Relaxed structures: AuGaSe2

In AuGaSe2, every Se atom was replaced by S or Te. Each began in the structure of AuGaSe2, and the atoms and the lattice relaxed within its symmetry.

AuGaS2 (P-6m2), held on the lattice of AuGaSe2, relaxed in PBE+D3(BJ) (GPAW):
{"group": "P-6m2", "cell": {"a": 4.26, "c": 20.502}, "sites": [["Au", "1f", "2/3", "1/3", 0.5], ["Au", "2i", "2/3", "1/3", 0.1621], ["Ga", "1a", 0, 0, 0], ["Ga", "2g", 0, 0, 0.3776], ["S", "1b", 0, 0, 0.5], ["S", "1e", "2/3", "1/3", 0], ["S", "2h", "1/3", "2/3", 0.1546], ["S", "2h", "1/3", "2/3", 0.351]]}
